ScZn2 (P-62m)

The starting structure is a calculated one from the Alexandria database (agm002314309).

How was it computed?
The geometry is from r2SCAN (our DFT code, 500 eV cutoff) under symmetry constraints. Values from the hybrid HSE06 (our DFT code) and PBEsol (our DFT code) follow a separate relaxation.

Computing times, on virtual CPUs of a shared AMD EPYC server
Method | k-points | One run
r2SCAN (our DFT code) | 6×6×10 | 75 s on 1 CPU
PBEsol (our DFT code) | 6×6×10 | 51 s on 1 CPU
SCAN+rVV10 (VASP) | 6×6×10 | not given
r2SCAN+SOC (our DFT code) | 6×6×10 | 86 s on 2 CPUs
HSE06 (our DFT code) | 6×6×10 | 72 s on 8 CPUs
One run is the wall time to compute the 9-atom cell from scratch, at fixed geometry with those k-points, plus any analysis of its bands, orbitals and charges, which differs between methods.

HSE06 tends to make a metal's bands too wide and its moments too large, so a GGA is often nearer to measurement. The density of states is a broadened average over interpolated bands, and can be 20% or more from the value at the Fermi level itself.

Where are the atoms?
The crystal is hexagonal (P-62m). Its primitive cell in POSCAR format:
ScZn2
1.0
7.0474 0 0
-3.5237 6.1033 0
0 0 3.552
Sc Zn
3 6
Direct
0 0.5944 0
0.5944 0 0
0.4056 0.4056 0
0 0 0
0.6667 0.3333 0.5
0.3333 0.6667 0.5
0 0.2636 0.5
0.2636 0 0.5
0.7364 0.7364 0.5

What does the calculation predict?
Formation energy (eV/atom): r2SCAN gives −0.397, HSE06 gives −0.361, PBEsol gives −0.369
Volume per atom (Å³): r2SCAN gives 16.98, HSE06 gives 17.51, PBEsol gives 16.58
Bulk modulus (GPa): PBEsol gives 89
Density of states at E_F (states/eV per atom): r2SCAN gives 0.43, HSE06 gives 0.32, PBEsol gives 0.49
Highest phonon at Γ (cm⁻¹): HSE06 gives 239, PBEsol gives 245

It has no band gap in r2SCAN, and the states at the Fermi level are mainly Sc d and Zn p. It has none in HSE06 either. The machine-learned potential SevenNet-0 disagrees on the highest TO phonon at Γ, giving 175 cm⁻¹. Local-orbital LDA in the program SIESTA has no result, as it relaxes the crystal to another structure.

What has been measured?
A sample of this composition has been made, with a cell that fits P63/mmc (Liu et al., 1996).

What is known of its stability?
At 0 K, PBEsol finds an imaginary vibration in a supercell of 144 atoms, which may only come from too few k-points, though HSE06 finds no imaginary vibration at the zone centre.